Relaxed structures: InGa3Al4Se8

In InGa3Al4Se8, one Ga atom in 9 (site 3 of 3) was replaced by Fe or Pb. All runs used one cell of 48 atoms, in which the atoms and the lattice relaxed.

InGa3Al4Se8 (P3m1), relaxed in r2SCAN+D3(BJ):
{"group": "P3m1", "cell": {"a": 3.776, "c": 32.721}, "sites": [["Al", "1a", 0, 0, 0.0389], ["Al", "1a", 0, 0, 0.5448], ["Al", "1b", "1/3", "2/3", 0.7156], ["Al", "1c", "2/3", "1/3", 0.2857], ["Ga", "1a", 0, 0, 0.9631], ["Ga", "1b", "1/3", "2/3", 0.7914], ["Ga", "1c", "2/3", "1/3", 0.2098], ["In", "1a", 0, 0, 0.4636], ["Se", "1a", 0, 0, 0.1744], ["Se", "1a", 0, 0, 0.3197], ["Se", "1a", 0, 0, 0.6812], ["Se", "1a", 0, 0, 0.8265], ["Se", "1b", "1/3", "2/3", 0.0729], ["Se", "1b", "1/3", "2/3", 0.9277], ["Se", "1c", "2/3", "1/3", 0.4206], ["Se", "1c", "2/3", "1/3", 0.579]]}

InGa3Al4Se8 (P3m1), relaxed in rVV10:
{"group": "P3m1", "cell": {"a": 3.854, "c": 32.613}, "sites": [["Al", "1a", 0, 0, 0.4544], ["Al", "1a", 0, 0, 0.9602], ["Al", "1b", "1/3", "2/3", 0.2851], ["Al", "1c", "2/3", "1/3", 0.7138], ["Ga", "1a", 0, 0, 0.0373], ["Ga", "1b", "1/3", "2/3", 0.2081], ["Ga", "1c", "2/3", "1/3", 0.7909], ["In", "1a", 0, 0, 0.537], ["Se", "1a", 0, 0, 0.1719], ["Se", "1a", 0, 0, 0.3201], ["Se", "1a", 0, 0, 0.6792], ["Se", "1a", 0, 0, 0.8273], ["Se", "1b", "1/3", "2/3", 0.0737], ["Se", "1b", "1/3", "2/3", 0.9256], ["Se", "1c", "2/3", "1/3", 0.4196], ["Se", "1c", "2/3", "1/3", 0.5809]]}

InGa3Al4Se8 (P3m1), relaxed in r2SCAN+rVV10:
{"group": "P3m1", "cell": {"a": 3.779, "c": 32.722}, "sites": [["Al", "1a", 0, 0, 0.039], ["Al", "1a", 0, 0, 0.5448], ["Al", "1b", "1/3", "2/3", 0.7156], ["Al", "1c", "2/3", "1/3", 0.2857], ["Ga", "1a", 0, 0, 0.9629], ["Ga", "1b", "1/3", "2/3", 0.7916], ["Ga", "1c", "2/3", "1/3", 0.2097], ["In", "1a", 0, 0, 0.4635], ["Se", "1a", 0, 0, 0.1742], ["Se", "1a", 0, 0, 0.3198], ["Se", "1a", 0, 0, 0.6811], ["Se", "1a", 0, 0, 0.8268], ["Se", "1b", "1/3", "2/3", 0.0731], ["Se", "1b", "1/3", "2/3", 0.9275], ["Se", "1c", "2/3", "1/3", 0.4204], ["Se", "1c", "2/3", "1/3", 0.5792]]}

InGa3Al4Se8 (P3m1), relaxed in HSE06+D3(BJ):
{"group": "P3m1", "cell": {"a": 3.742, "c": 31.908}, "sites": [["Al", "1a", 0, 0, 0.04], ["Al", "1a", 0, 0, 0.5455], ["Al", "1b", "1/3", "2/3", 0.7145], ["Al", "1c", "2/3", "1/3", 0.2867], ["Ga", "1a", 0, 0, 0.9623], ["Ga", "1b", "1/3", "2/3", 0.7922], ["Ga", "1c", "2/3", "1/3", 0.209], ["In", "1a", 0, 0, 0.4627], ["Se", "1a", 0, 0, 0.1726], ["Se", "1a", 0, 0, 0.3217], ["Se", "1a", 0, 0, 0.6791], ["Se", "1a", 0, 0, 0.8283], ["Se", "1b", "1/3", "2/3", 0.075], ["Se", "1b", "1/3", "2/3", 0.9259], ["Se", "1c", "2/3", "1/3", 0.4186], ["Se", "1c", "2/3", "1/3", 0.5808]]}

Fe substituting for Ga (site 3 of 3) in InGa3Al4Se8 (P3m1), 1 in 9, spin-polarized, relaxed in r2SCAN+D3(BJ):
{"group": "P31m", "cell": {"a": 6.561, "c": 32.407}, "sites": [["Al", "1a", 0, 0, 0.0322], ["Al", "1a", 0, 0, 0.5456], ["Al", "2b", "1/3", "2/3", 0.0398], ["Al", "2b", "1/3", "2/3", 0.5456], ["Al", "3c", 0, 0.3339, 0.2845], ["Al", "3c", 0, 0.6662, 0.7173], ["Fe", "1a", 0, 0, 0.954], ["Ga", "2b", "1/3", "2/3", 0.9642], ["Ga", "3c", 0, 0.3337, 0.2079], ["Ga", "3c", 0, 0.6659, 0.7939], ["In", "1a", 0, 0, 0.4636], ["In", "2b", "1/3", "2/3", 0.4636], ["Se", "1a", 0, 0, 0.1726], ["Se", "1a", 0, 0, 0.3184], ["Se", "1a", 0, 0, 0.683], ["Se", "1a", 0, 0, 0.8289], ["Se", "2b", "1/3", "2/3", 0.1722], ["Se", "2b", "1/3", "2/3", 0.3187], ["Se", "2b", "1/3", "2/3", 0.6827], ["Se", "2b", "1/3", "2/3", 0.8293], ["Se", "3c", 0, 0.3333, 0.4204], ["Se", "3c", 0, 0.3333, 0.5799], ["Se", "3c", 0, 0.6606, 0.9297], ["Se", "3c", 0, 0.6764, 0.0712]]}

Fe substituting for Ga (site 3 of 3) in InGa3Al4Se8 (P3m1), 1 in 9, spin-polarized, relaxed in rVV10:
{"group": "P31m", "cell": {"a": 6.691, "c": 32.313}, "sites": [["Al", "1a", 0, 0, 0.0309], ["Al", "1a", 0, 0, 0.5463], ["Al", "2b", "1/3", "2/3", 0.0413], ["Al", "2b", "1/3", "2/3", 0.5463], ["Al", "3c", 0, 0.3341, 0.285], ["Al", "3c", 0, 0.6658, 0.7166], ["Fe", "1a", 0, 0, 0.9535], ["Ga", "2b", "1/3", "2/3", 0.9644], ["Ga", "3c", 0, 0.3337, 0.2072], ["Ga", "3c", 0, 0.6655, 0.7944], ["In", "1a", 0, 0, 0.463], ["In", "2b", "1/3", "2/3", 0.463], ["Se", "1a", 0, 0, 0.1708], ["Se", "1a", 0, 0, 0.3194], ["Se", "1a", 0, 0, 0.6818], ["Se", "1a", 0, 0, 0.8302], ["Se", "2b", "1/3", "2/3", 0.1704], ["Se", "2b", "1/3", "2/3", 0.3198], ["Se", "2b", "1/3", "2/3", 0.6813], ["Se", "2b", "1/3", "2/3", 0.831], ["Se", "3c", 0, 0.3333, 0.4188], ["Se", "3c", 0, 0.3333, 0.5813], ["Se", "3c", 0, 0.6655, 0.9291], ["Se", "3c", 0, 0.6786, 0.0725]]}

Fe substituting for Ga (site 3 of 3) in InGa3Al4Se8 (P3m1), 1 in 9, spin-polarized, relaxed in r2SCAN+rVV10:
{"group": "P31m", "cell": {"a": 6.566, "c": 32.417}, "sites": [["Al", "1a", 0, 0, 0.0322], ["Al", "1a", 0, 0, 0.5455], ["Al", "2b", "1/3", "2/3", 0.0399], ["Al", "2b", "1/3", "2/3", 0.5455], ["Al", "3c", 0, 0.3339, 0.2845], ["Al", "3c", 0, 0.6661, 0.7174], ["Fe", "1a", 0, 0, 0.9539], ["Ga", "2b", "1/3", "2/3", 0.9642], ["Ga", "3c", 0, 0.3337, 0.2078], ["Ga", "3c", 0, 0.6659, 0.7941], ["In", "1a", 0, 0, 0.4634], ["In", "2b", "1/3", "2/3", 0.4634], ["Se", "1a", 0, 0, 0.1724], ["Se", "1a", 0, 0, 0.3185], ["Se", "1a", 0, 0, 0.6829], ["Se", "1a", 0, 0, 0.8291], ["Se", "2b", "1/3", "2/3", 0.172], ["Se", "2b", "1/3", "2/3", 0.3188], ["Se", "2b", "1/3", "2/3", 0.6826], ["Se", "2b", "1/3", "2/3", 0.8296], ["Se", "3c", 0, 0.3333, 0.58], ["Se", "3c", 0, 0.3333, 0.4202], ["Se", "3c", 0, 0.6605, 0.9296], ["Se", "3c", 0, 0.6764, 0.0715]]}

Pb substituting for Ga (site 3 of 3) in InGa3Al4Se8 (P3m1), 1 in 9, spin-polarized, relaxed in r2SCAN+D3(BJ):
{"group": "P31m", "cell": {"a": 6.589, "c": 32.705}, "sites": [["Al", "1a", 0, 0, 0.044], ["Al", "1a", 0, 0, 0.5447], ["Al", "2b", "1/3", "2/3", 0.0408], ["Al", "2b", "1/3", "2/3", 0.5447], ["Al", "3c", 0, 0.3333, 0.2868], ["Al", "3c", 0, 0.6681, 0.7143], ["Ga", "2b", "1/3", "2/3", 0.9649], ["Ga", "3c", 0, 0.3334, 0.2108], ["Ga", "3c", 0, 0.6682, 0.7902], ["In", "1a", 0, 0, 0.4634], ["In", "2b", "1/3", "2/3", 0.4634], ["Pb", "1a", 0, 0, 0.9563], ["Se", "1a", 0, 0, 0.1758], ["Se", "1a", 0, 0, 0.3203], ["Se", "1a", 0, 0, 0.6799], ["Se", "1a", 0, 0, 0.8258], ["Se", "2b", "1/3", "2/3", 0.1757], ["Se", "2b", "1/3", "2/3", 0.3203], ["Se", "2b", "1/3", "2/3", 0.6806], ["Se", "2b", "1/3", "2/3", 0.8246], ["Se", "3c", 0, 0.3333, 0.4208], ["Se", "3c", 0, 0.3334, 0.5785], ["Se", "3c", 0, 0.6106, 0.9246], ["Se", "3c", 0, 0.6622, 0.0755]]}

Pb substituting for Ga (site 3 of 3) in InGa3Al4Se8 (P3m1), 1 in 9, spin-polarized, relaxed in rVV10:
{"group": "P31m", "cell": {"a": 6.727, "c": 32.604}, "sites": [["Al", "1a", 0, 0, 0.0451], ["Al", "1a", 0, 0, 0.5455], ["Al", "2b", "1/3", "2/3", 0.042], ["Al", "2b", "1/3", "2/3", 0.5454], ["Al", "3c", 0, 0.3334, 0.2874], ["Al", "3c", 0, 0.6679, 0.7134], ["Ga", "2b", "1/3", "2/3", 0.9647], ["Ga", "3c", 0, 0.3335, 0.2102], ["Ga", "3c", 0, 0.6679, 0.7906], ["In", "1a", 0, 0, 0.4628], ["In", "2b", "1/3", "2/3", 0.4628], ["Pb", "1a", 0, 0, 0.9558], ["Se", "1a", 0, 0, 0.1742], ["Se", "1a", 0, 0, 0.3214], ["Se", "1a", 0, 0, 0.6785], ["Se", "1a", 0, 0, 0.8271], ["Se", "2b", "1/3", "2/3", 0.1741], ["Se", "2b", "1/3", "2/3", 0.3214], ["Se", "2b", "1/3", "2/3", 0.6792], ["Se", "2b", "1/3", "2/3", 0.8261], ["Se", "3c", 0, 0.3333, 0.4194], ["Se", "3c", 0, 0.3334, 0.5798], ["Se", "3c", 0, 0.6116, 0.9232], ["Se", "3c", 0, 0.6612, 0.0772]]}

Pb substituting for Ga (site 3 of 3) in InGa3Al4Se8 (P3m1), 1 in 9, spin-polarized, relaxed in r2SCAN+rVV10:
{"group": "P31m", "cell": {"a": 6.592, "c": 32.708}, "sites": [["Al", "1a", 0, 0, 0.0439], ["Al", "1a", 0, 0, 0.5447], ["Al", "2b", "1/3", "2/3", 0.0408], ["Al", "2b", "1/3", "2/3", 0.5447], ["Al", "3c", 0, 0.3333, 0.2868], ["Al", "3c", 0, 0.6681, 0.7144], ["Ga", "2b", "1/3", "2/3", 0.9647], ["Ga", "3c", 0, 0.3334, 0.2107], ["Ga", "3c", 0, 0.6682, 0.7904], ["In", "1a", 0, 0, 0.4634], ["In", "2b", "1/3", "2/3", 0.4633], ["Pb", "1a", 0, 0, 0.9561], ["Se", "1a", 0, 0, 0.1756], ["Se", "1a", 0, 0, 0.3204], ["Se", "1a", 0, 0, 0.6798], ["Se", "1a", 0, 0, 0.8261], ["Se", "2b", "1/3", "2/3", 0.1756], ["Se", "2b", "1/3", "2/3", 0.3204], ["Se", "2b", "1/3", "2/3", 0.6806], ["Se", "2b", "1/3", "2/3", 0.8249], ["Se", "3c", 0, 0.3333, 0.4207], ["Se", "3c", 0, 0.3334, 0.5786], ["Se", "3c", 0, 0.6107, 0.9244], ["Se", "3c", 0, 0.6623, 0.0756]]}
